Relaxed structures: CuSn2ZnO4

Hydrostatic pressure was applied to CuSn2ZnO4. The atoms and the lattice relaxed at each pressure.

CuSn2ZnO4 (P4mm), at 2 GPa, relaxed in r2SCAN+rVV10:
{"group": "P4mm", "cell": {"a": 3.785, "c": 7.571}, "sites": [["Cu", "1a", 0, 0, 0.1064], ["O", "2c", 0, 0.5, 0.0615], ["O", "2c", 0, 0.5, 0.4532], ["Sn", "1a", 0, 0, 0.5947], ["Sn", "1b", 0.5, 0.5, 0.9038], ["Zn", "1b", 0.5, 0.5, 0.3657]]}

CuSn2ZnO4 (P4mm), at 2 GPa, relaxed in rVV10:
{"group": "P4mm", "cell": {"a": 3.861, "c": 7.84}, "sites": [["Cu", "1a", 0, 0, 0.1075], ["O", "2c", 0, 0.5, 0.0609], ["O", "2c", 0, 0.5, 0.4524], ["Sn", "1a", 0, 0, 0.5929], ["Sn", "1b", 0.5, 0.5, 0.9053], ["Zn", "1b", 0.5, 0.5, 0.3678]]}

CuSn2ZnO4 (P4mm), at 4 GPa, relaxed in r2SCAN+rVV10:
{"group": "P4mm", "cell": {"a": 3.767, "c": 7.41}, "sites": [["Cu", "1a", 0, 0, 0.1094], ["O", "2c", 0, 0.5, 0.0622], ["O", "2c", 0, 0.5, 0.4536], ["Sn", "1a", 0, 0, 0.5976], ["Sn", "1b", 0.5, 0.5, 0.9002], ["Zn", "1b", 0.5, 0.5, 0.3613]]}

CuSn2ZnO4 (P4mm), at 4 GPa, relaxed in rVV10:
{"group": "P4mm", "cell": {"a": 3.842, "c": 7.639}, "sites": [["Cu", "1a", 0, 0, 0.1101], ["O", "2c", 0, 0.5, 0.0616], ["O", "2c", 0, 0.5, 0.4529], ["Sn", "1a", 0, 0, 0.5964], ["Sn", "1b", 0.5, 0.5, 0.9011], ["Zn", "1b", 0.5, 0.5, 0.3635]]}

CuSn2ZnO4 (P4mm), at 6 GPa, relaxed in r2SCAN+rVV10:
{"group": "P4mm", "cell": {"a": 3.75, "c": 7.284}, "sites": [["Cu", "1a", 0, 0, 0.1121], ["O", "2c", 0, 0.5, 0.0626], ["O", "2c", 0, 0.5, 0.4539], ["Sn", "1a", 0, 0, 0.6], ["Sn", "1b", 0.5, 0.5, 0.8972], ["Zn", "1b", 0.5, 0.5, 0.3577]]}

CuSn2ZnO4 (P4mm), at 6 GPa, relaxed in rVV10:
{"group": "P4mm", "cell": {"a": 3.825, "c": 7.483}, "sites": [["Cu", "1a", 0, 0, 0.1124], ["O", "2c", 0, 0.5, 0.0621], ["O", "2c", 0, 0.5, 0.4534], ["Sn", "1a", 0, 0, 0.5992], ["Sn", "1b", 0.5, 0.5, 0.8976], ["Zn", "1b", 0.5, 0.5, 0.3598]]}

CuSn2ZnO4 (P4mm), at 8 GPa, relaxed in r2SCAN+rVV10:
{"group": "P4mm", "cell": {"a": 3.735, "c": 7.182}, "sites": [["Cu", "1a", 0, 0, 0.1144], ["O", "2c", 0, 0.5, 0.063], ["O", "2c", 0, 0.5, 0.4542], ["Sn", "1a", 0, 0, 0.602], ["Sn", "1b", 0.5, 0.5, 0.8946], ["Zn", "1b", 0.5, 0.5, 0.3546]]}

CuSn2ZnO4 (P4mm), at 8 GPa, relaxed in rVV10:
{"group": "P4mm", "cell": {"a": 3.809, "c": 7.355}, "sites": [["Cu", "1a", 0, 0, 0.1145], ["O", "2c", 0, 0.5, 0.0624], ["O", "2c", 0, 0.5, 0.4538], ["Sn", "1a", 0, 0, 0.6017], ["Sn", "1b", 0.5, 0.5, 0.8946], ["Zn", "1b", 0.5, 0.5, 0.3566]]}
